Relaxed structures: SnSSe

In SnSSe, every Sn atom was replaced by Ti or Hf. Each began in the structure of SnSSe, and the atoms and the lattice relaxed within its symmetry.

TiSSe (P63mc), relaxed in PBE+D3(BJ) (VASP):
{"group": "P6_3mc", "cell": {"a": 3.416, "c": 11.819}, "sites": [["S", "2a", 0, 0, 0.0022], ["Se", "2b", "1/3", "2/3", 0.2552], ["Ti", "2b", "1/3", "2/3", 0.6176]]}

HfSSe (P63mc), relaxed in PBE+D3(BJ) (VASP) (doubtful):
{"group": "P6_3mc", "cell": {"a": 3.66, "c": 12.004}, "sites": [["Hf", "2b", "1/3", "2/3", 0.6186], ["S", "2a", 0, 0, 0.002], ["Se", "2b", "1/3", "2/3", 0.2544]]}

TiSSe (P63mc), held on the lattice of SnSSe, relaxed in PBE+D3(BJ) (VASP):
{"group": "P6_3mc", "cell": {"a": 3.75, "c": 11.925}, "sites": [["S", "2a", 0, 0, 0.0159], ["Se", "2b", "1/3", "2/3", 0.2434], ["Ti", "2b", "1/3", "2/3", 0.6158]]}
